Computed properties of LaSiGe (P2/c)

LaSiGe was derived from LaSi2 (I41/amd) by making a 2 + 2 superlattice of Si and Ge (110) planes.

Method
VASP relaxed the cell in PBE, with PBE PAW potentials (Si, Ge_d, La), a 500 eV cutoff, Gaussian smearing of 0.1 eV. A copy was also relaxed with the machine-learned potential PET-MAD-S 1.6.

Computing times, on virtual CPUs of a shared server
Method | k-points | One run
PBE (VASP) | 6×5×6 | 5.8 min on 8 CPUs
PET-MAD-S 1.6 | n/a | under 1 s on 1 CPU
One run is the wall time to compute the 12-atom cell from scratch, at fixed geometry with those k-points, plus any analysis of its bands, orbitals and charges, which differs between methods.

The density of states is a broadened average over interpolated bands, and can be 20% or more from the value at the Fermi level itself.

Structure
data_LaSiGe
_symmetry_space_group_name_H-M 'P2/c'
_symmetry_Int_Tables_number 13
_cell_length_a 6.129
_cell_length_b 6.137
_cell_length_c 7.967
_cell_angle_alpha 90
_cell_angle_beta 112.76
_cell_angle_gamma 90
loop_
_atom_site_label
_atom_site_fract_x
_atom_site_fract_y
_atom_site_fract_z
Ge1 0.4044 0.6332 0.0772
Si1 0.0722 0.1165 0.4119
La1 0.5 0.1247 0.25
La2 0 0.6264 0.25

Stability
At 0 K, PET-MAD-S 1.6 finds no imaginary vibration in a supercell of 48 atoms.

Properties
Property | Method and value
Formation energy (eV/atom) | PBE gives −0.670, PET-MAD-S 1.6 gives −0.712
Volume per atom (Å³) | PBE gives 23.03, PET-MAD-S 1.6 gives 22.50
Bulk modulus (GPa) | PET-MAD-S 1.6 gives 64
Density of states within 0.4 eV of E_F (states/eV per atom) | PBE gives 0.51

It has no band gap in PBE.